Computed properties of Pb3Sn2Se2Te2S (Pm)

This crystal was modelled from Pb3Sn2Se2Te3 (R3m; itself made from PbTe by substitution) by replacing 33.3% of the Te by S in an ordered pattern.

Method
The geometry is from PBEsol (VASP, 450 eV cutoff) under symmetry constraints. Single-point runs followed with the hybrid HSE06 (VASP).

Computing times, on virtual CPUs of a shared Intel Xeon server
Method | k-points | One run
PBEsol (VASP) | 5×3×1 | 5.5 min on 2 CPUs
r2SCAN (VASP) | 5×3×1 | 3.8 min on 4 CPUs
r2SCAN-L (VASP) | 5×3×1 | 4 min on 4 CPUs
HSE06 (VASP) | 3×2×1 | 3.6 min on 16 CPUs
One run is the wall time to compute the 20-atom cell from scratch, at fixed geometry with those k-points, plus any analysis of its bands, orbitals and charges, which differs between methods.

Spin-orbit coupling is left out of the properties listed below, though the crystal holds Pb and Te. The formation energy's elemental references include the S8 molecule.

Structure
The crystal is monoclinic (Pm). Its primitive cell in fractional coordinates:
a, b, c = 4.349, 7.49, 17.921 Å; α, β, γ = 98.16°, 90°, 90°
Se 0.5 0.9045 0.2054
Se 0 0.3978 0.1967
Se 0.5 0.0966 0.7911
Se 0 0.605 0.8096
Sn 0 0.1061 0.2947
Sn 0.5 0.5862 0.2903
Sn 0.5 0.9813 0.5029
Sn 0 0.5184 0.5073
S 0 0.0019 0.0021
S 0.5 0.7013 0.5981
Te 0.5 0.4999 0.9993
Te 0 0.7976 0.3941
Te 0.5 0.303 0.404
Te 0 0.2019 0.6012
Pb 0 0.716 0.104
Pb 0.5 0.1822 0.0977
Pb 0 0.8807 0.6977
Pb 0.5 0.4211 0.7059
Pb 0 0.2791 0.8948
Pb 0.5 0.8196 0.9028

Properties
Property | PBEsol | HSE06
Band gap (eV) | 0.04 | 0.43
Formation energy (eV/atom) | −0.423 | n/a
Volume per atom (Å³) | 28.89 | n/a

The PBEsol gap is so narrow that the bands may be crossed or inverted.

Stability
At 0 K, the machine-learned potential PET-OMAD-S finds no imaginary vibration in a supercell of 40 atoms. Its PBEsol energy of mixing from Pb3Sn2Se2Te3 and Pb3Sn2Se2S3 in the R3m structure is +11 meV/atom.